Crystal record: MgIr4 (I4/m)

The starting structure is a calculated one from the Alexandria database (agm003193618).

r2SCAN: meta-GGA DFT (our DFT code), gave the structure
HSE06: hybrid DFT (our DFT code), at the r2SCAN geometry
PBEsol: plane-wave DFT (our DFT code), relaxed for itself
PET-MAD-S 1.6: machine-learned potential, relaxed for itself

Computing times, on virtual CPUs of a shared AMD EPYC server
Method | k-points | One run
r2SCAN (our DFT code) | 12×12×12 | 1.7 min on 1 CPU
r2SCAN (VASP) | 12×12×12 | not given
PBEsol (our DFT code) | 12×12×12 | 70 s on 1 CPU
OFR2 (VASP) | 12×12×12 | not given
r2SCAN+rVV10 (our DFT code) | 12×12×12 | 62 s on 1 CPU
HSE06 (our DFT code) | 11×11×11 | 46 s on 12 CPUs
HSEsol (our DFT code) | 11×11×11 | 45 s on 12 CPUs
PET-MAD-S 1.6 | n/a | under 1 s on 1 CPU
One run is the wall time to compute the 5-atom cell from scratch, at fixed geometry with those k-points, plus any analysis of its bands, orbitals and charges, which differs between methods.

HSE06 tends to make a metal's bands too wide and its moments too large, so a GGA is often nearer to measurement. The density of states is a broadened average over interpolated bands, and can be 20% or more from the value at the Fermi level itself.

Property | r2SCAN | HSE06 | PBEsol | PET-MAD-S 1.6
Formation energy (eV/atom) | −0.149 | n/a | −0.100 | −0.140
Volume per atom (Å³) | 14.41 | n/a | 14.25 | 14.36
Bulk modulus (GPa) | n/a | n/a | 275 | 204
Density of states at E_F (states/eV per atom) | 0.62 | 0.37 | 0.66 | n/a
Shear modulus (GPa) | n/a | n/a | 158 | 140
Debye temperature from elasticity (K) | n/a | n/a | 400 | 374
Highest phonon at Γ (cm⁻¹) | n/a | n/a | 341 | 324

It has no band gap in r2SCAN, and the states at the Fermi level are mainly Ir d. It has none in HSE06 or HSEsol either.

At 0 K, PBEsol finds no imaginary vibration at the zone centre.

The crystal is tetragonal (I4/m). Its primitive cell in JSON:
{"lattice_angstrom": [[-3.0534, 3.0534, 1.9321], [3.0534, -3.0534, 1.9321], [3.0534, 3.0534, -1.9321]], "species": ["Mg", "Ir", "Ir", "Ir", "Ir"], "fractional": [[0.0, 0.0, 0.0], [0.1924, 0.3985, 0.5909], [0.8076, 0.6015, 0.4091], [0.6015, 0.1924, 0.7939], [0.3985, 0.8076, 0.2061]]}